Relaxed structures: RuIr

Films of RuIr were cut with (0001), (10-10) or (10-11) faces. Each has the bulk's composition, and bare surfaces. Indices refer to the conventional cell of the ordered crystal (P-3m1). On the hexagonal axes of the simpler crystal in which Ru and Ir aren't told apart, (0001) is of the type {0001}, (10-10) is of the type {10-10} and (10-11) is of the type {20-21}. The in-plane lattice was held at the bulk's, and all atoms relaxed.

The (0001) surface of RuIr (P-3m1), 8.6 Å film, relaxed in PBEsol:
4
Lattice="2.7097 0 0 -1.3549 2.3467 0 0 0 19.3709" pbc="T T F"
Ir 0 1.564 6.529
Ru 1.355 0.782 8.651
Ru 0 1.564 10.72
Ir 1.355 0.782 12.842

The (10-11) surface of RuIr (P-3m1), 9.1 Å film, relaxed in PBEsol:
16
Lattice="2.7097 0 0 -1.3549 8.9311 0 0 0 21.8925" pbc="T T F"
Ir 0 1.548 6.64
Ru 0 3.965 7.537
Ru 1.355 6.123 7.747
Ir 1.355 8.679 8.55
Ir 1.355 2.068 8.838
Ru 1.355 4.591 9.698
Ru 0 6.82 9.864
Ir 1.355 0.321 10.855
Ir 0 2.762 11.037
Ru 0 5.194 12.028
Ru 1.355 7.423 12.194
Ir 0 1.015 13.055
Ir 1.355 3.335 13.343
Ru 1.355 5.891 14.146
Ru 0 8.049 14.355
Ir 1.355 1.535 15.252
